Relaxed structures: ZrN

In ZrN, every Zr atom was replaced by Ti, Mo or Hf. Each began in the structure of ZrN, and the atoms and the lattice relaxed within its symmetry.

TiN (P63/mmc), relaxed in LDA (GPAW):
{"group": "P6_3/mmc", "cell": {"a": 2.89, "c": 5.031}, "sites": [["N", "2a", 0, 0, 0], ["Ti", "2c", "1/3", "2/3", 0.25]]}

MoN (P63/mmc), relaxed in LDA (GPAW):
{"group": "P6_3/mmc", "cell": {"a": 2.875, "c": 5.377}, "sites": [["Mo", "2c", "1/3", "2/3", 0.25], ["N", "2a", 0, 0, 0]]}

TiN (P63/mmc), held on the lattice of ZrN, relaxed in LDA (GPAW):
{"group": "P6_3/mmc", "cell": {"a": 3.133, "c": 5.388}, "sites": [["N", "2a", 0, 0, 0], ["Ti", "2c", "1/3", "2/3", 0.25]]}
